Relaxed structures: InGaAl2SbAs3

In InGaAl2SbAs3, one Sb atom in 4 was replaced by Si or Te. All runs used one cell of 32 atoms, in which the atoms and the lattice relaxed.

InGaAl2SbAs3 (Pm), relaxed in PBEsol (VASP):
{"group": "Pm", "cell": {"a": 7.238, "b": 4.147, "c": 7.24, "beta": 109.33}, "sites": [["Al", "1a", 0.5007, 0, 0.4977], ["Al", "1b", 0.5173, 0.5, 0.0074], ["As", "1a", 0.1308, 0, 0.3897], ["As", "1a", 0.607, 0, 0.8669], ["As", "1b", 0.6266, 0.5, 0.3747], ["Ga", "1b", 0.9948, 0.5, 0.4872], ["In", "1a", 0.9864, 0, 0.011], ["Sb", "1b", 0.1364, 0.5, 0.8654]]}

Si substituting for Sb in InGaAl2SbAs3 (Pm), 1 in 4, relaxed in PBEsol (VASP):
32
Lattice="4.8156 0 6.8109 -7.249 8.118 0.0181 -7.249 -8.118 0.0181" pbc="T T T"
Ga -3.54 -2.039 0.045
Ga -3.726 2.03 0.016
Ga -10.789 -2.02 0.063
In -0.182 -0.003 0.139
In -7.287 0.196 0.06
Ga -10.785 2.03 0.065
In -7.287 3.863 0.06
In -7.431 -4.056 0.157
As -3.607 2.03 2.544
As -10.864 -2.039 2.571
As -3.615 -2.02 2.553
As -10.864 2.03 2.573
As -7.236 -4.075 2.728
As -7.218 0.006 2.656
As 0.013 0.016 2.71
As -7.218 4.053 2.656
Al -8.471 -2.018 3.309
Al -1.222 -2.041 3.291
Al -8.469 2.03 3.308
Al -4.821 -4.05 3.42
Al -12.07 -0.009 3.438
Al -4.825 0.022 3.421
Al -1.248 2.03 3.447
Al -4.825 4.037 3.421
Si -1.064 2.03 5.847
As -4.979 -4.082 5.935
Sb -8.383 -2.039 5.921
Sb -1.134 -2.02 5.902
As -4.899 0.005 5.942
As 2.27 0.023 5.917
Sb -8.371 2.03 5.915
As -4.899 4.054 5.942

Te substituting for Sb in InGaAl2SbAs3 (Pm), 1 in 4, relaxed in PBEsol (VASP):
32
Lattice="4.8673 0 6.8449 -7.2573 8.3212 -0.0309 -7.2573 -8.3212 -0.0309" pbc="T T T"
Ga -10.803 -2.068 -0.004
Ga -3.545 -2.093 0.027
Ga -10.824 2.08 -0.009
Ga -3.433 2.08 0.041
In -7.378 -4.162 0.07
In -7.416 -0.075 0.072
In -0.121 0.001 0.101
In -7.416 4.236 0.072
As -10.867 -2.069 2.511
As -3.609 -2.091 2.542
As -10.869 2.08 2.507
As -3.615 2.08 2.558
As -7.229 -4.154 2.674
As -7.22 0.017 2.655
As 0.028 -0.007 2.705
As -7.22 4.144 2.655
Al -8.466 -2.067 3.246
Al -1.194 2.08 3.242
Al -1.209 -2.093 3.277
Al -12.063 0.008 3.346
Al -8.474 2.08 3.261
Al -4.806 -4.169 3.377
Al -4.803 -0.016 3.373
Al -4.803 4.176 3.373
Sb -8.332 -2.069 5.85
As -4.912 -4.142 5.899
Sb -1.075 -2.091 5.881
As -4.922 0.017 5.89
As 2.346 -0.019 5.93
Sb -8.358 2.08 5.863
Te -1.076 2.08 5.902
As -4.922 4.144 5.89
